Relaxed structures: RuGa

Biaxial strain was applied to RuGa in the (110) plane. Positive strain is tensile. The atoms and the rest of the lattice relaxed, so that the only stress is the imposed one.

RuGa (Pm-3m), -1% biaxial strain in the (110) plane, relaxed in PBEsol (our DFT code):
{"group": "Cmmm", "cell": {"a": 4.186, "b": 4.262, "c": 2.96}, "sites": [["Ga", "2a", 0, 0, 0], ["Ru", "2c", 0, 0.5, 0.5]]}

RuGa (Pm-3m), -1% biaxial strain in the (110) plane, relaxed in LDA (VASP):
{"group": "Cmmm", "cell": {"a": 4.159, "b": 4.236, "c": 2.941}, "sites": [["Ga", "2a", 0, 0, 0], ["Ru", "2c", 0, 0.5, 0.5]]}

RuGa (Pm-3m), +1% biaxial strain in the (110) plane, relaxed in PBEsol (our DFT code):
{"group": "Cmmm", "cell": {"a": 4.194, "b": 4.27, "c": 3.019}, "sites": [["Ga", "2a", 0, 0, 0], ["Ru", "2c", 0, 0.5, 0.5]]}

RuGa (Pm-3m), +1% biaxial strain in the (110) plane, relaxed in LDA (VASP):
{"group": "Cmmm", "cell": {"a": 4.166, "b": 4.243, "c": 3.0}, "sites": [["Ga", "2a", 0, 0, 0], ["Ru", "2c", 0, 0.5, 0.5]]}

RuGa (Pm-3m), +2% biaxial strain in the (110) plane, relaxed in PBEsol (our DFT code):
{"group": "Cmmm", "cell": {"a": 4.161, "b": 4.312, "c": 3.049}, "sites": [["Ga", "2a", 0, 0, 0], ["Ru", "2c", 0, 0.5, 0.5]]}

RuGa (Pm-3m), +2% biaxial strain in the (110) plane, relaxed in LDA (VASP):
{"group": "Cmmm", "cell": {"a": 4.132, "b": 4.285, "c": 3.03}, "sites": [["Ga", "2a", 0, 0, 0], ["Ru", "2c", 0, 0.5, 0.5]]}

RuGa (Pm-3m), +2% biaxial strain in the (110) plane, relaxed in r2SCAN (our DFT code):
{"group": "Cmmm", "cell": {"a": 4.174, "b": 4.325, "c": 3.058}, "sites": [["Ga", "2a", 0, 0, 0], ["Ru", "2c", 0, 0.5, 0.5]]}

RuGa (Pm-3m), +2% biaxial strain in the (110) plane, other dimensions held, relaxed in PBEsol (our DFT code):
{"group": "Cmmm", "cell": {"a": 4.228, "b": 4.312, "c": 3.049}, "sites": [["Ga", "2a", 0, 0, 0], ["Ru", "2c", 0, 0.5, 0.5]]}

RuGa (Pm-3m), +2% biaxial strain in the (110) plane, other dimensions held, relaxed in LDA (VASP):
{"group": "Cmmm", "cell": {"a": 4.201, "b": 4.285, "c": 3.03}, "sites": [["Ga", "2a", 0, 0, 0], ["Ru", "2c", 0, 0.5, 0.5]]}
